Relaxed structures: BaSrTi2O6

Biaxial strain was applied to BaSrTi2O6 in the (001) plane. Positive strain is tensile. The atoms and the rest of the lattice relaxed, so that the only stress is the imposed one.

BaSrTi2O6 (Fm-3m), -1.5% biaxial strain in the (001) plane, relaxed in PBE (Quantum ESPRESSO):
{"group": "I4/mmm", "cell": {"a": 5.551, "c": 8.057}, "sites": [["Ba", "2b", 0, 0, 0.5], ["O", "4c", 0, 0.5, 0], ["O", "8f", 0.25, 0.25, 0.25], ["Sr", "2a", 0, 0, 0], ["Ti", "4d", 0, 0.5, 0.25]]}

BaSrTi2O6 (Fm-3m), -3% biaxial strain in the (001) plane, relaxed in PBE (Quantum ESPRESSO):
{"group": "I4/mmm", "cell": {"a": 5.466, "c": 8.152}, "sites": [["Ba", "2b", 0, 0, 0.5], ["O", "4c", 0, 0.5, 0], ["O", "8f", 0.25, 0.25, 0.25], ["Sr", "2a", 0, 0, 0], ["Ti", "4d", 0, 0.5, 0.25]]}

BaSrTi2O6 (Fm-3m), -4.5% biaxial strain in the (001) plane, relaxed in PBE (Quantum ESPRESSO):
{"group": "I4/mmm", "cell": {"a": 5.382, "c": 8.255}, "sites": [["Ba", "2b", 0, 0, 0.5], ["O", "4c", 0, 0.5, 0], ["O", "8f", 0.25, 0.25, 0.25], ["Sr", "2a", 0, 0, 0], ["Ti", "4d", 0, 0.5, 0.25]]}

BaSrTi2O6 (Fm-3m), -4.5% biaxial strain in the (001) plane, other dimensions held, relaxed in PBE (Quantum ESPRESSO):
{"group": "I4/mmm", "cell": {"a": 5.382, "c": 7.969}, "sites": [["Ba", "2b", 0, 0, 0.5], ["O", "4c", 0, 0.5, 0], ["O", "8f", 0.25, 0.25, 0.25], ["Sr", "2a", 0, 0, 0], ["Ti", "4d", 0, 0.5, 0.25]]}
